Relaxed structures: Ge3Si3N8

In Ge3Si3N8, one N atom in 16 (next to 3 Ge) was replaced by C, O or Se. All runs used one cell of 28 atoms, in which the atoms and the lattice relaxed.

O substituting for N (next to 3 Ge) in Ge3Si3N8 (R3), 1 in 16, spin-polarized, relaxed in PBEsol (VASP):
{"group": "R3", "cell": {"a": 9.435, "c": 11.532}, "sites": [["Ge", "9b", 0.046, 0.2184, 0.9589], ["Ge", "9b", 0.0464, 0.2102, 0.4586], ["N", "3a", 0, 0, 0.2173], ["N", "3a", 0, 0, 0.4674], ["N", "3a", 0, 0, 0.7232], ["N", "9b", 0.015, 0.5421, 0.504], ["N", "9b", 0.0167, 0.5433, 0.0047], ["N", "9b", 0.0201, 0.4826, 0.7665], ["N", "9b", 0.0243, 0.4858, 0.2655], ["O", "3a", 0, 0, 0.9692], ["Si", "9b", 0.0395, 0.8328, 0.7084], ["Si", "9b", 0.041, 0.8336, 0.2076]]}

Se substituting for N (next to 3 Ge) in Ge3Si3N8 (R3), 1 in 16, spin-polarized, relaxed in PBEsol (VASP):
{"group": "R3", "cell": {"a": 9.55, "c": 11.732}, "sites": [["Ge", "9b", 0.1282, 0.4033, 0.7126], ["Ge", "9b", 0.1791, 0.4578, 0.2068], ["N", "3a", 0, 0, 0.2795], ["N", "3a", 0, 0, 0.531], ["N", "3a", 0, 0, 0.7758], ["N", "9b", 0.1261, 0.7865, 0.8344], ["N", "9b", 0.1351, 0.3456, 0.5624], ["N", "9b", 0.1384, 0.7872, 0.3279], ["N", "9b", 0.1562, 0.3632, 0.0677], ["Se", "3a", 0, 0, 0.0228], ["Si", "9b", 0.1655, 0.7056, 0.9583], ["Si", "9b", 0.1742, 0.7165, 0.4601]]}
